Relaxed structures: Cr3Se4

A uniaxial stress strained Cr3Se4 along [010]. Positive strain is tensile. The atoms and the rest of the lattice relaxed, so that the only stress is the imposed one.

Cr3Se4 (C2/m), spin-polarized, relaxed in PBE (VASP):
{"group": "C2/m", "cell": {"a": 13.326, "b": 3.673, "c": 6.432, "beta": 117.21}, "sites": [["Cr", "2d", 0, 0.5, 0.5], ["Cr", "4i", 0.2382, 0, 0.2179], ["Se", "4i", 0.1229, 0.5, 0.9507], ["Se", "4i", 0.1344, 0, 0.4777]]}

Cr3Se4 (C2/m), spin-polarized, relaxed in MS2 (VASP):
{"group": "C2/m", "cell": {"a": 13.286, "b": 3.643, "c": 6.37, "beta": 117.05}, "sites": [["Cr", "2d", 0, 0.5, 0.5], ["Cr", "4i", 0.2389, 0, 0.2208], ["Se", "4i", 0.1236, 0.5, 0.951], ["Se", "4i", 0.1354, 0, 0.4798]]}

Cr3Se4 (C2/m), spin-polarized, relaxed in LDA (CP2K):
{"group": "C2/m", "cell": {"a": 12.803, "b": 3.559, "c": 6.243, "beta": 117.34}, "sites": [["Cr", "2d", 0, 0.5, 0.5], ["Cr", "4i", 0.2388, 0, 0.2177], ["Se", "4i", 0.1185, 0.5, 0.9496], ["Se", "4i", 0.1329, 0, 0.4744]]}

Cr3Se4 (C2/m), -2% uniaxial strain along [010], spin-polarized, relaxed in PBE (VASP):
{"group": "C2/m", "cell": {"a": 13.386, "b": 3.6, "c": 6.468, "beta": 117.07}, "sites": [["Cr", "2d", 0, 0.5, 0.5], ["Cr", "4i", 0.2387, 0, 0.2179], ["Se", "4i", 0.1224, 0.5, 0.949], ["Se", "4i", 0.1344, 0, 0.4763]]}

Cr3Se4 (C2/m), -2% uniaxial strain along [010], spin-polarized, relaxed in MS2 (VASP):
{"group": "C2/m", "cell": {"a": 13.323, "b": 3.571, "c": 6.402, "beta": 116.85}, "sites": [["Cr", "2d", 0, 0.5, 0.5], ["Cr", "4i", 0.2394, 0, 0.2209], ["Se", "4i", 0.1231, 0.5, 0.9496], ["Se", "4i", 0.1352, 0, 0.478]]}

Cr3Se4 (C2/m), -2% uniaxial strain along [010], spin-polarized, relaxed in LDA (CP2K):
{"group": "C2/m", "cell": {"a": 12.867, "b": 3.488, "c": 6.269, "beta": 117.22}, "sites": [["Cr", "2d", 0, 0.5, 0.5], ["Cr", "4i", 0.2392, 0, 0.2177], ["Se", "4i", 0.118, 0.5, 0.9476], ["Se", "4i", 0.133, 0, 0.4727]]}

Cr3Se4 (C2/m), -1% uniaxial strain along [010], spin-polarized, relaxed in PBE (VASP):
{"group": "C2/m", "cell": {"a": 13.356, "b": 3.637, "c": 6.45, "beta": 117.14}, "sites": [["Cr", "2d", 0, 0.5, 0.5], ["Cr", "4i", 0.2384, 0, 0.2179], ["Se", "4i", 0.1226, 0.5, 0.9499], ["Se", "4i", 0.1344, 0, 0.477]]}

Cr3Se4 (C2/m), -1% uniaxial strain along [010], spin-polarized, relaxed in MS2 (VASP):
{"group": "C2/m", "cell": {"a": 13.306, "b": 3.607, "c": 6.386, "beta": 116.95}, "sites": [["Cr", "2d", 0, 0.5, 0.5], ["Cr", "4i", 0.2391, 0, 0.2208], ["Se", "4i", 0.1234, 0.5, 0.9503], ["Se", "4i", 0.1353, 0, 0.4789]]}

Cr3Se4 (C2/m), -1% uniaxial strain along [010], spin-polarized, relaxed in LDA (CP2K):
{"group": "C2/m", "cell": {"a": 12.834, "b": 3.524, "c": 6.256, "beta": 117.28}, "sites": [["Cr", "2d", 0, 0.5, 0.5], ["Cr", "4i", 0.239, 0, 0.2177], ["Se", "4i", 0.1182, 0.5, 0.9486], ["Se", "4i", 0.1329, 0, 0.4736]]}

Cr3Se4 (C2/m), +1% uniaxial strain along [010], spin-polarized, relaxed in PBE (VASP):
{"group": "C2/m", "cell": {"a": 13.295, "b": 3.71, "c": 6.415, "beta": 117.27}, "sites": [["Cr", "2d", 0, 0.5, 0.5], ["Cr", "4i", 0.2379, 0, 0.2179], ["Se", "4i", 0.1231, 0.5, 0.9515], ["Se", "4i", 0.1344, 0, 0.4783]]}

Cr3Se4 (C2/m), +1% uniaxial strain along [010], spin-polarized, relaxed in MS2 (VASP):
{"group": "C2/m", "cell": {"a": 13.264, "b": 3.68, "c": 6.355, "beta": 117.14}, "sites": [["Cr", "2d", 0, 0.5, 0.5], ["Cr", "4i", 0.2386, 0, 0.2207], ["Se", "4i", 0.1238, 0.5, 0.9517], ["Se", "4i", 0.1355, 0, 0.4806]]}

Cr3Se4 (C2/m), +1% uniaxial strain along [010], spin-polarized, relaxed in LDA (CP2K):
{"group": "C2/m", "cell": {"a": 12.771, "b": 3.595, "c": 6.231, "beta": 117.38}, "sites": [["Cr", "2d", 0, 0.5, 0.5], ["Cr", "4i", 0.2385, 0, 0.2176], ["Se", "4i", 0.1188, 0.5, 0.9507], ["Se", "4i", 0.1329, 0, 0.4754]]}

Cr3Se4 (C2/m), +2% uniaxial strain along [010], spin-polarized, relaxed in PBE (VASP):
{"group": "C2/m", "cell": {"a": 13.264, "b": 3.747, "c": 6.397, "beta": 117.34}, "sites": [["Cr", "2d", 0, 0.5, 0.5], ["Cr", "4i", 0.2377, 0, 0.2179], ["Se", "4i", 0.1234, 0.5, 0.9524], ["Se", "4i", 0.1343, 0, 0.4789]]}

Cr3Se4 (C2/m), +2% uniaxial strain along [010], spin-polarized, relaxed in MS2 (VASP):
{"group": "C2/m", "cell": {"a": 13.238, "b": 3.716, "c": 6.339, "beta": 117.25}, "sites": [["Cr", "2d", 0, 0.5, 0.5], ["Cr", "4i", 0.2384, 0, 0.2207], ["Se", "4i", 0.124, 0.5, 0.9525], ["Se", "4i", 0.1355, 0, 0.4813]]}

Cr3Se4 (C2/m), +2% uniaxial strain along [010], spin-polarized, relaxed in LDA (CP2K):
{"group": "C2/m", "cell": {"a": 12.743, "b": 3.631, "c": 6.218, "beta": 117.43}, "sites": [["Cr", "2d", 0, 0.5, 0.5], ["Cr", "4i", 0.2382, 0, 0.2175], ["Se", "4i", 0.1191, 0.5, 0.9517], ["Se", "4i", 0.1329, 0, 0.4762]]}

Cr3Se4 (C2/m), +2% uniaxial strain along [010], other dimensions held, spin-polarized, relaxed in PBE (VASP):
{"group": "C2/m", "cell": {"a": 13.326, "b": 3.747, "c": 6.432, "beta": 117.21}, "sites": [["Cr", "2d", 0, 0.5, 0.5], ["Cr", "4i", 0.2376, 0, 0.2179], ["Se", "4i", 0.1241, 0.5, 0.952], ["Se", "4i", 0.1347, 0, 0.4797]]}

Cr3Se4 (C2/m), +2% uniaxial strain along [010], other dimensions held, spin-polarized, relaxed in MS2 (VASP):
{"group": "C2/m", "cell": {"a": 13.289, "b": 3.716, "c": 6.372, "beta": 117.07}, "sites": [["Cr", "2d", 0, 0.5, 0.5], ["Cr", "4i", 0.2384, 0, 0.2208], ["Se", "4i", 0.1247, 0.5, 0.9523], ["Se", "4i", 0.1358, 0, 0.482]]}

Cr3Se4 (C2/m), +2% uniaxial strain along [010], other dimensions held, spin-polarized, relaxed in LDA (CP2K):
{"group": "C2/m", "cell": {"a": 12.804, "b": 3.631, "c": 6.243, "beta": 117.35}, "sites": [["Cr", "2d", 0, 0.5, 0.5], ["Cr", "4i", 0.238, 0, 0.2174], ["Se", "4i", 0.1196, 0.5, 0.9511], ["Se", "4i", 0.1332, 0, 0.4769]]}
